Crystal record: Co5Cu2Ti7 (P4/mmm)

Co5Cu2Ti7 was modelled from Co5Cu2Al7 (P4/mmm; itself made from CoAl by substitution) by replacing Al by Ti.

How was it computed?
PBEsol: plane-wave DFT (VASP), gave the structure

Computing times, on virtual CPUs of a shared Intel Xeon server
Method | k-points | One run
PBEsol (VASP) | 11×11×2 | 1.7 min on 12 CPUs
r2SCAN (VASP) | 11×11×2 | 9.3 min on 6 CPUs
One run is the wall time to compute the 14-atom cell from scratch, at fixed geometry with those k-points, plus any analysis of its bands, orbitals and charges, which differs between methods.

The properties listed below are for a state with no moment on Co. The density of states is a broadened average over interpolated bands, and can be 20% or more from the value at the Fermi level itself.

Where are the atoms?
The crystal is tetragonal (P4/mmm). Its primitive cell in fractional coordinates:
a, b, c = 2.954, 2.954, 20.816 Å; α, β, γ = 90°, 90°, 90°
Ti 0 0 0.8615
Ti 0 0 0
Ti 0 0 0.1385
Ti 0 0 0.292
Ti 0 0 0.4308
Ti 0 0 0.5692
Ti 0 0 0.708
Co 0.5 0.5 0.9307
Co 0.5 0.5 0.0693
Co 0.5 0.5 0.3622
Co 0.5 0.5 0.5
Co 0.5 0.5 0.6378
Cu 0.5 0.5 0.215
Cu 0.5 0.5 0.785

What does the calculation predict?
Method | Formation energy (eV/atom) | Volume per atom (Å³) | Density of states within 0.4 eV of E_F (states/eV per atom)
PBEsol | −0.312 | 12.98 | 1.20

It has no band gap in PBEsol, and the states at the Fermi level are mainly Ti d and Co d. The machine-learned potential MACE-MPA-0 has no result, as it relaxes the crystal to another structure. The force field EAM has no result, as it relaxes the parent to another structure.